Crystal record: GaAlBAs2P (C2)

GaAlBAs2P was derived from InAlBP3 (Imm2; itself made from InGaAlSb3 by substitution) by replacing In by Ga, then replacing 66.7% of the P by As in an ordered pattern.

How was it computed?
The geometry is from HSE06 (VASP, 520 eV cutoff) under symmetry constraints. Values from r2SCAN (VASP) and the machine-learned potential PET-OMAD-S follow a separate relaxation.

Computing times, on virtual CPUs of a shared AMD EPYC server
Method | k-points | One run
HSE06 (VASP) | 3×3×3 | 8 min on 16 CPUs
r2SCAN (VASP) | 5×5×5 | 3.7 min on 4 CPUs
mBJ (VASP) | 5×5×5 | 5 min on 2 CPUs
TPSSh (VASP) | 3×3×3 | 3.7 min on 16 CPUs
PET-OMAD-S | n/a | under 1 s on 1 CPU
One run is the wall time to compute the 12-atom cell from scratch, at fixed geometry with those k-points, plus any analysis of its bands, orbitals and charges, which differs between methods. Semilocal runs correct the energies, forces and stresses of HSE06 (VASP) for a coarse k-mesh, and a single run's time leaves them out.

The formation energy's elemental references include orthorhombic P. The HSE06 k-mesh is coarse, which can put its gap about 0.05 eV off.

Where are the atoms?
The crystal is monoclinic, C2 (No. 5), with a = 5.243 Å, b = 16.343 Å, c = 5.236 Å, β = 90.3°. Its sites are B 4c (0.234, 0.2495, 0.250); Al 4c (0.245, 0.4081, 0.738); As 2b (0, 0.0023, 1/2), 2a (0, 0.4982, 0), 2b (0, 0.6813, 1/2), 2a (0, 0.8182, 0); P 2a (0, 0.1841, 0), 2b (0, 0.3150, 1/2); Ga 4c (0.255, 0.5928, 0.238).

What is known of its stability?
At 0 K, PET-OMAD-S finds no imaginary vibration in a supercell of 48 atoms. Its HSE06 energy of mixing from GaAlBP3 and GaAlBAs3 in the Imm2 structure is +10 meV/atom.

What does the calculation predict?
Method | Band gap (eV) | Formation energy (eV/atom) | Volume per atom (Å³) | Bulk modulus (GPa)
HSE06 | 1.26 | −0.256 | 18.69 | n/a
r2SCAN | 0.85 | −0.259 | 18.77 | n/a
PET-OMAD-S | n/a | −0.150 | 18.58 | 88

In HSE06 the gap is direct in this ordered cell; the valence edge is mainly As p and P p. PBEsol in the program VASP disagrees on the band gap, giving 0.44 eV. WC in the program GPAW disagrees on the band gap, giving 0.49 eV.